Relaxed structures: ZrNbPd12Sb2

A uniaxial stress strained ZrNbPd12Sb2 along [100]. Positive strain is tensile. Indices refer to the conventional cell of the ordered crystal (I4/mmm). On the tetragonal axes of the simpler crystal in which Nb and Zr aren't told apart, [100] is of the type <110>. The atoms and the rest of the lattice relaxed, so that the only stress is the imposed one.

ZrNbPd12Sb2 (I4/mmm), -0.8% uniaxial strain along [100], relaxed in r2SCAN:
{"group": "Immm", "cell": {"a": 7.944, "b": 7.964, "c": 8.057}, "sites": [["Nb", "2a", 0, 0, 0], ["Pd", "8l", 0, 0.2493, 0.2486], ["Pd", "8m", 0.2467, 0, 0.2421], ["Pd", "8n", 0.2471, 0.2451, 0], ["Sb", "2c", 0, 0, 0.5], ["Sb", "2d", 0, 0.5, 0], ["Zr", "2b", 0, 0.5, 0.5]]}

ZrNbPd12Sb2 (I4/mmm), -0.8% uniaxial strain along [100], relaxed in PBEsol:
{"group": "Immm", "cell": {"a": 7.891, "b": 7.902, "c": 7.993}, "sites": [["Nb", "2a", 0, 0, 0], ["Pd", "8l", 0, 0.2491, 0.2485], ["Pd", "8m", 0.2469, 0, 0.2426], ["Pd", "8n", 0.2472, 0.2452, 0], ["Sb", "2c", 0, 0, 0.5], ["Sb", "2d", 0, 0.5, 0], ["Zr", "2b", 0, 0.5, 0.5]]}

ZrNbPd12Sb2 (I4/mmm), +0.8% uniaxial strain along [100], relaxed in r2SCAN:
{"group": "Immm", "cell": {"a": 7.903, "b": 8.0, "c": 8.092}, "sites": [["Nb", "2a", 0, 0, 0], ["Pd", "8l", 0, 0.2494, 0.2486], ["Pd", "8m", 0.2466, 0, 0.2418], ["Pd", "8n", 0.247, 0.2447, 0], ["Sb", "2c", 0, 0, 0.5], ["Sb", "2d", 0, 0.5, 0], ["Zr", "2b", 0, 0.5, 0.5]]}

ZrNbPd12Sb2 (I4/mmm), +0.8% uniaxial strain along [100], relaxed in PBEsol:
{"group": "Immm", "cell": {"a": 7.849, "b": 7.939, "c": 8.029}, "sites": [["Nb", "2a", 0, 0, 0], ["Pd", "8l", 0, 0.2492, 0.2486], ["Pd", "8m", 0.2469, 0, 0.2423], ["Pd", "8n", 0.2472, 0.2449, 0], ["Sb", "2c", 0, 0, 0.5], ["Sb", "2d", 0, 0.5, 0], ["Zr", "2b", 0, 0.5, 0.5]]}

ZrNbPd12Sb2 (I4/mmm), +1.6% uniaxial strain along [100], relaxed in r2SCAN:
{"group": "Immm", "cell": {"a": 7.885, "b": 7.974, "c": 8.156}, "sites": [["Nb", "2a", 0, 0, 0], ["Pd", "8l", 0, 0.2499, 0.2483], ["Pd", "8m", 0.2463, 0, 0.2403], ["Pd", "8n", 0.2472, 0.246, 0], ["Sb", "2c", 0, 0, 0.5], ["Sb", "2d", 0, 0.5, 0], ["Zr", "2b", 0, 0.5, 0.5]]}

ZrNbPd12Sb2 (I4/mmm), +1.6% uniaxial strain along [100], relaxed in PBEsol:
{"group": "Immm", "cell": {"a": 7.831, "b": 7.913, "c": 8.093}, "sites": [["Nb", "2a", 0, 0, 0], ["Pd", "8l", 0, 0.2495, 0.2483], ["Pd", "8m", 0.2467, 0, 0.241], ["Pd", "8n", 0.2473, 0.2459, 0], ["Sb", "2c", 0, 0, 0.5], ["Sb", "2d", 0, 0.5, 0], ["Zr", "2b", 0, 0.5, 0.5]]}

ZrNbPd12Sb2 (I4/mmm), +1.6% uniaxial strain along [100], other dimensions held, relaxed in r2SCAN:
{"group": "Immm", "cell": {"a": 7.923, "b": 8.028, "c": 8.156}, "sites": [["Nb", "2a", 0, 0, 0], ["Pd", "8l", 0, 0.2497, 0.2485], ["Pd", "8m", 0.2462, 0, 0.2406], ["Pd", "8n", 0.2469, 0.2449, 0], ["Sb", "2c", 0, 0, 0.5], ["Sb", "2d", 0, 0.5, 0], ["Zr", "2b", 0, 0.5, 0.5]]}

ZrNbPd12Sb2 (I4/mmm), +1.6% uniaxial strain along [100], other dimensions held, relaxed in PBEsol:
{"group": "Immm", "cell": {"a": 7.869, "b": 7.966, "c": 8.093}, "sites": [["Nb", "2a", 0, 0, 0], ["Pd", "8l", 0, 0.2493, 0.2484], ["Pd", "8m", 0.2466, 0, 0.2413], ["Pd", "8n", 0.2471, 0.245, 0], ["Sb", "2c", 0, 0, 0.5], ["Sb", "2d", 0, 0.5, 0], ["Zr", "2b", 0, 0.5, 0.5]]}
